Relaxed structures: Sb2STe2

Sheets with different numbers of (001) layers were taken from layered Sb2STe2, stacked as in the bulk. Indices refer to the conventional cell of the ordered crystal (P2/m). Each sheet stands free in vacuum, and its atoms and in-plane lattice relaxed.

A sheet of Sb2STe2 (P2/m), 1 layer, relaxed in HSE06+D3 (VASP):
10
Lattice="7.1038 0 0 0 4.1212 0 0 0 20.7016" pbc="T T F"
Te 2.345 0 6.548
S 5.916 2.061 7.035
Sb 4.778 0 8.342
Sb 1.109 2.061 8.266
Te 0 0 10.351
Te 3.552 2.061 10.351
Sb 2.325 0 12.36
Sb 5.994 2.061 12.436
S 1.188 2.061 13.666
Te 4.759 0 14.154

A sheet of Sb2STe2 (P2/m), 1 layer, relaxed in rev-vdW-DF2 (VASP):
10
Lattice="7.1546 0 0 0 4.1544 0 0 0 20.7016" pbc="T T F"
Te 2.357 0 6.5
S 5.95 2.077 6.965
Sb 4.802 0 8.305
Sb 1.111 2.077 8.258
Te 0 0 10.351
Te 3.577 2.077 10.351
Sb 2.353 0 12.396
Sb 6.043 2.077 12.444
S 1.205 2.077 13.737
Te 4.798 0 14.202

A sheet of Sb2STe2 (P2/m), 1 layer, relaxed in r2SCAN+D3(BJ) (VASP):
10
Lattice="7.1255 0 0 0 4.1378 0 0 0 20.7016" pbc="T T F"
Te 2.344 0 6.529
S 5.927 2.069 7.006
Sb 4.783 0 8.331
Sb 1.103 2.069 8.264
Te 0 0 10.351
Te 3.563 2.069 10.351
Sb 2.342 0 12.371
Sb 6.023 2.069 12.437
S 1.198 2.069 13.695
Te 4.781 0 14.173

A sheet of Sb2STe2 (P2/m), 2 layers, relaxed in HSE06+D3 (VASP):
20
Lattice="7.1055 0 0 0 4.1262 0 0 0 30.6902" pbc="T T F"
Te 2.324 0 6.464
S 5.894 2.063 6.937
Sb 4.761 0 8.214
Sb 1.098 2.063 8.2
Te 3.537 2.063 10.248
Te 7.075 0 10.254
Sb 2.311 0 12.22
Sb 5.983 2.063 12.366
S 1.179 2.063 13.557
Te 4.732 0 14.063
Te 0.396 0 16.628
S 3.949 2.063 17.133
Sb 6.251 2.063 18.324
Sb 2.817 0 18.471
Te 5.159 0 20.436
Te 1.591 2.063 20.442
Sb 0.367 0 22.476
Sb 4.03 2.063 22.49
S 6.339 2.063 23.754
Te 2.804 0 24.227

A sheet of Sb2STe2 (P2/m), 2 layers, relaxed in rev-vdW-DF2 (VASP):
20
Lattice="7.1679 0 0 0 4.1665 0 0 0 30.6902" pbc="T T F"
Te 2.372 0 6.5
S 5.981 2.083 6.951
Sb 4.839 0 8.257
Sb 1.143 2.083 8.272
Te 7.164 0 10.34
Te 3.611 2.083 10.33
Sb 2.376 0 12.326
Sb 6.073 2.083 12.465
S 1.242 2.083 13.718
Te 4.792 0 14.207
Te 0.381 0 16.483
S 3.931 2.083 16.973
Sb 6.268 2.083 18.226
Sb 2.797 0 18.364
Te 5.177 0 20.35
Te 1.562 2.083 20.36
Sb 0.334 0 22.434
Sb 4.03 2.083 22.418
S 6.36 2.083 23.739
Te 2.801 0 24.191

A sheet of Sb2STe2 (P2/m), 2 layers, relaxed in r2SCAN+D3(BJ) (VASP):
20
Lattice="7.129 0 0 0 4.1428 0 0 0 30.6902" pbc="T T F"
Te 2.327 0 6.45
S 5.915 2.071 6.916
Sb 4.779 0 8.215
Sb 1.099 2.071 8.2
Te 7.099 0 10.265
Te 3.553 2.071 10.257
Sb 2.331 0 12.24
Sb 6.012 2.071 12.377
S 1.196 2.071 13.596
Te 4.746 0 14.094
Te 0.399 0 16.596
S 3.949 2.071 17.094
Sb 6.262 2.071 18.314
Sb 2.814 0 18.45
Te 5.175 0 20.425
Te 1.592 2.071 20.433
Sb 0.367 0 22.475
Sb 4.046 2.071 22.49
S 6.359 2.071 23.774
Te 2.818 0 24.24

A sheet of Sb2STe2 (P2/m), 3 layers, relaxed in HSE06+D3 (VASP):
30
Lattice="7.1107 0 0 0 4.1276 0 0 0 40.6788" pbc="T T F"
Te 2.373 0 6.408
S 5.948 2.064 6.887
Sb 1.149 2.064 8.135
Sb 4.82 0 8.172
Te 0.019 0 10.198
Te 3.586 2.064 10.196
Sb 2.363 0 12.174
Sb 6.035 2.064 12.299
S 1.227 2.064 13.502
Te 4.779 0 14.001
Te 0.38 0 16.546
S 3.932 2.064 17.036
Sb 2.805 0 18.347
Sb 6.246 2.064 18.259
Te 5.132 0 20.339
Te 1.577 2.064 20.339
Sb 0.348 0 22.332
Sb 4.017 2.064 22.419
S 6.332 2.064 23.642
Te 2.773 0 24.132
Te 5.485 0 26.677
S 1.926 2.064 27.177
Sb 4.228 2.064 28.379
Sb 0.79 0 28.505
Te 3.134 0 30.481
Te 6.678 2.064 30.483
Sb 5.444 0 32.507
Sb 2.005 2.064 32.544
S 4.316 2.064 33.792
Te 0.781 0 34.271

A sheet of Sb2STe2 (P2/m), 3 layers, relaxed in rev-vdW-DF2 (VASP):
30
Lattice="7.1784 0 0 0 4.1689 0 0 0 40.6788" pbc="T T F"
Te 2.423 0 6.499
S 6.038 2.084 6.95
Sb 4.896 0 8.256
Sb 1.192 2.084 8.266
Te 0.043 0 10.335
Te 3.661 2.084 10.327
Sb 2.425 0 12.322
Sb 6.129 2.084 12.454
S 1.287 2.084 13.712
Te 4.843 0 14.195
Te 0.398 0 16.478
S 3.959 2.084 16.956
Sb 6.31 2.084 18.237
Sb 2.831 0 18.314
Te 5.181 0 20.339
Te 1.592 2.084 20.339
Sb 0.352 0 22.364
Sb 4.051 2.084 22.442
S 6.402 2.084 23.723
Te 2.785 0 24.201
Te 5.519 0 26.483
S 1.896 2.084 26.967
Sb 4.232 2.084 28.225
Sb 0.758 0 28.357
Te 3.14 0 30.344
Te 6.7 2.084 30.352
Sb 5.465 0 32.423
Sb 1.991 2.084 32.413
S 4.324 2.084 33.729
Te 0.76 0 34.18

A sheet of Sb2STe2 (P2/m), 3 layers, relaxed in r2SCAN+D3(BJ) (VASP):
30
Lattice="7.1389 0 0 0 4.1457 0 0 0 40.6788" pbc="T T F"
Te 2.386 0 6.448
S 5.979 2.073 6.914
Sb 4.847 0 8.211
Sb 1.161 2.073 8.194
Te 3.613 2.073 10.25
Te 0.024 0 10.255
Sb 2.391 0 12.228
Sb 6.08 2.073 12.361
S 1.252 2.073 13.584
Te 4.8 0 14.072
Te 0.39 0 16.527
S 3.941 2.073 17.011
Sb 2.814 0 18.341
Sb 6.269 2.073 18.256
Te 5.152 0 20.339
Te 1.583 2.073 20.339
Sb 0.352 0 22.338
Sb 4.036 2.073 22.423
S 6.363 2.073 23.667
Te 2.776 0 24.152
Te 5.505 0 26.607
S 1.914 2.073 27.094
Sb 4.224 2.073 28.318
Sb 0.774 0 28.451
Te 3.141 0 30.424
Te 6.691 2.073 30.429
Sb 5.457 0 32.468
Sb 2.004 2.073 32.484
S 4.325 2.073 33.765
Te 0.78 0 34.231
